Relaxed structures: Pt2Ni2GeSi3

Superlattices of Pt2Ni2GeSi3 and Ir2Ni2GeSi3 were built with (100) interfaces. Each has n planes of Pt and then n of Ir, and n was varied. Indices refer to the conventional cell of the ordered crystal (Pm). Each stands free: its atoms and lattice relaxed, so the two kinds of layer share one in-plane lattice. The two pure crystals are given unstrained, in the same structure.

IrPtNi2GeSi3 (Pm), 2 + 2 superlattice, relaxed in PBEsol (VASP):
{"group": "Pm", "cell": {"a": 5.888, "b": 3.408, "c": 10.745, "beta": 90.16}, "sites": [["Ge", "1a", 0.398, 0, 0.9044], ["Ge", "1a", 0.4026, 0, 0.4132], ["Ir", "1a", 0.6946, 0, 0.7476], ["Ir", "1a", 0.8174, 0, 0.4975], ["Ni", "1b", 0.1921, 0.5, 0.0052], ["Ni", "1b", 0.1937, 0.5, 0.5098], ["Ni", "1b", 0.2974, 0.5, 0.2508], ["Ni", "1b", 0.3004, 0.5, 0.746], ["Pt", "1a", 0.6886, 0, 0.2459], ["Pt", "1a", 0.8192, 0, 0.9995], ["Si", "1a", 0.0876, 0, 0.6602], ["Si", "1a", 0.0977, 0, 0.1598], ["Si", "1b", 0.56, 0.5, 0.0892], ["Si", "1b", 0.574, 0.5, 0.5907], ["Si", "1b", 0.9379, 0.5, 0.8352], ["Si", "1b", 0.9387, 0.5, 0.345]]}
